Relaxed structures: HfZrC2

A uniaxial stress strained HfZrC2 along [001]. Positive strain is tensile. The atoms and the rest of the lattice relaxed, so that the only stress is the imposed one.

HfZrC2 (P4/mmm), -1.2% uniaxial strain along [001], relaxed in PBEsol (VASP):
{"group": "P4/mmm", "cell": {"a": 3.287, "c": 4.583}, "sites": [["C", "1b", 0, 0, 0.5], ["C", "1c", 0.5, 0.5, 0], ["Hf", "1a", 0, 0, 0], ["Zr", "1d", 0.5, 0.5, 0.5]]}

HfZrC2 (P4/mmm), -2.4% uniaxial strain along [001], relaxed in PBEsol (VASP):
{"group": "P4/mmm", "cell": {"a": 3.294, "c": 4.527}, "sites": [["C", "1b", 0, 0, 0.5], ["C", "1c", 0.5, 0.5, 0], ["Hf", "1a", 0, 0, 0], ["Zr", "1d", 0.5, 0.5, 0.5]]}

HfZrC2 (P4/mmm), -3.6% uniaxial strain along [001], relaxed in PBEsol (VASP):
{"group": "P4/mmm", "cell": {"a": 3.301, "c": 4.471}, "sites": [["C", "1b", 0, 0, 0.5], ["C", "1c", 0.5, 0.5, 0], ["Hf", "1a", 0, 0, 0], ["Zr", "1d", 0.5, 0.5, 0.5]]}

HfZrC2 (P4/mmm), -3.6% uniaxial strain along [001], relaxed in r2SCAN (VASP):
{"group": "P4/mmm", "cell": {"a": 3.328, "c": 4.506}, "sites": [["C", "1b", 0, 0, 0.5], ["C", "1c", 0.5, 0.5, 0], ["Hf", "1a", 0, 0, 0], ["Zr", "1d", 0.5, 0.5, 0.5]]}

HfZrC2 (P4/mmm), -3.6% uniaxial strain along [001], other dimensions held, relaxed in PBEsol (VASP):
{"group": "P4/mmm", "cell": {"a": 3.28, "c": 4.471}, "sites": [["C", "1b", 0, 0, 0.5], ["C", "1c", 0.5, 0.5, 0], ["Hf", "1a", 0, 0, 0], ["Zr", "1d", 0.5, 0.5, 0.5]]}
